Relaxed structures: K2Pb2AsSb

One point defect at a time was put into K2Pb2AsSb: Sb vacancy; Sb-on-Pb antisite (next to 3 Sb); Sb interstitial. The perfect cell has 24 atoms. Its lattice was held, and the atoms relaxed.

A neutral Sb vacancy in K2Pb2AsSb (P3m1), 24-atom cell, spin-polarized, relaxed in r2SCAN:
{"group": "P3m1", "cell": {"a": 8.906, "c": 12.511}, "sites": [["As", "1c", "2/3", "1/3", 0.8331], ["As", "3d", 0.1683, 0.3366, 0.8356], ["K", "1a", 0, 0, 0.9917], ["K", "1c", "2/3", "1/3", 0.5218], ["K", "3d", 0.1664, 0.3327, 0.5145], ["K", "3d", 0.5016, 0.0033, 0.0064], ["Pb", "1b", "1/3", "2/3", 0.216], ["Pb", "1b", "1/3", "2/3", 0.7298], ["Pb", "3d", 0.2796, 0.1398, 0.2384], ["Pb", "3d", 0.3304, 0.1652, 0.7324], ["Sb", "3d", 0.5026, 0.0053, 0.3289]]}

A neutral Sb vacancy in K2Pb2AsSb (P3m1), 24-atom cell, spin-polarized, relaxed in PBEsol:
{"group": "P3m1", "cell": {"a": 8.822, "c": 12.425}, "sites": [["As", "1a", 0, 0, 0.8355], ["As", "3d", 0.502, 0.0041, 0.8364], ["K", "1a", 0, 0, 0.5209], ["K", "1b", "1/3", "2/3", 0.9895], ["K", "3d", 0.3307, 0.1653, 0.0079], ["K", "3d", 0.5002, 0.0003, 0.5126], ["Pb", "1c", "2/3", "1/3", 0.2162], ["Pb", "1c", "2/3", "1/3", 0.729], ["Pb", "3d", 0.1677, 0.3355, 0.7327], ["Pb", "3d", 0.199, 0.3979, 0.2408], ["Sb", "3d", 0.3247, 0.1623, 0.3263]]}

A neutral Sb-on-Pb antisite (next to 3 Sb) in K2Pb2AsSb (P3m1), 24-atom cell, relaxed in r2SCAN:
{"group": "P3m1", "cell": {"a": 8.906, "c": 12.511}, "sites": [["As", "1b", "1/3", "2/3", 0.8419], ["As", "3d", 0.332, 0.166, 0.8353], ["K", "1b", "1/3", "2/3", 0.5308], ["K", "1c", "2/3", "1/3", 0.9927], ["K", "3d", 0.1632, 0.3264, 0.0014], ["K", "3d", 0.3326, 0.1663, 0.5254], ["Pb", "1a", 0, 0, 0.7323], ["Pb", "3d", 0.0031, 0.5016, 0.7354], ["Pb", "3d", 0.5043, 0.0087, 0.2119], ["Sb", "1a", 0, 0, 0.2348], ["Sb", "1c", "2/3", "1/3", 0.3392], ["Sb", "3d", 0.1699, 0.3398, 0.3327]]}

A neutral Sb-on-Pb antisite (next to 3 Sb) in K2Pb2AsSb (P3m1), 24-atom cell, relaxed in PBEsol:
{"group": "P3m1", "cell": {"a": 8.822, "c": 12.425}, "sites": [["As", "1b", "1/3", "2/3", 0.8427], ["As", "3d", 0.3319, 0.1659, 0.8359], ["K", "1b", "1/3", "2/3", 0.5311], ["K", "1c", "2/3", "1/3", 0.9919], ["K", "3d", 0.1631, 0.3262, 0.0013], ["K", "3d", 0.3319, 0.1659, 0.5245], ["Pb", "1a", 0, 0, 0.732], ["Pb", "3d", 0.0031, 0.5015, 0.7352], ["Pb", "3d", 0.5051, 0.0101, 0.2112], ["Sb", "1a", 0, 0, 0.2354], ["Sb", "1c", "2/3", "1/3", 0.3409], ["Sb", "3d", 0.1709, 0.3418, 0.3333]]}

A neutral Sb interstitial in K2Pb2AsSb (P3m1), 24-atom cell, relaxed in r2SCAN:
25
Lattice="4.4532 -7.7131 0 -8.9063 0 0 0 0 -12.5111" pbc="T T T"
K -6.626 -3.813 -12.352
K -8.687 -0.362 -12.101
As 0.082 -5.262 -10.522
As -4.408 -5.237 -10.447
As -2.125 -1.514 -10.407
As -6.455 -1.343 -10.3
Pb 2.276 -6.586 -9.195
Pb -2.146 -6.388 -9.157
Pb 0.175 -2.755 -9.144
Pb -4.33 -2.702 -9.088
K -2.108 -1.525 -6.772
K 0.035 -5.29 -6.557
K -4.637 -4.953 -6.601
K -6.701 -0.949 -6.592
Sb 1.902 -3.43 -4.469
Sb 3.751 -7.391 -4.389
Sb -2.33 -3.896 -4.299
Sb -4.088 -0.166 -4.251
Pb -2.36 -6.696 -3.232
Pb -0.311 -2.165 -2.874
Pb -4.648 -2.908 -2.74
Pb 0.781 -5.462 -2.634
Sb -5.25 -6.15 -1.907
K -2.219 -4.147 -0.2
K -4.145 -0.182 -0.108

A neutral Sb interstitial in K2Pb2AsSb (P3m1), 24-atom cell, relaxed in PBEsol:
25
Lattice="4.4112 -7.6405 0 -8.8225 0 0 0 0 -12.4248" pbc="T T T"
K -6.592 -3.715 -12.283
K -8.553 -0.347 -12.027
As 0.123 -5.224 -10.465
As -4.363 -5.18 -10.447
As -2.053 -1.515 -10.349
As -6.353 -1.306 -10.223
Pb 2.307 -6.54 -9.139
Pb -2.117 -6.29 -9.114
Pb 0.224 -2.741 -9.08
Pb -4.254 -2.691 -9.039
K -2.05 -1.597 -6.706
K -6.705 -0.898 -6.561
K 0.105 -5.29 -6.519
K -4.528 -4.885 -6.538
Sb 1.922 -3.373 -4.443
Sb 3.428 -7.212 -4.348
Sb -2.232 -3.942 -4.209
Sb -4.09 -0.242 -4.25
Pb -2.46 -6.749 -3.154
Pb -0.275 -2.031 -2.866
Pb 0.609 -5.366 -2.659
Pb -4.562 -2.923 -2.679
Sb -5.292 -6.066 -1.825
K -2.16 -4.108 -0.193
K -4.041 -0.18 -0.114
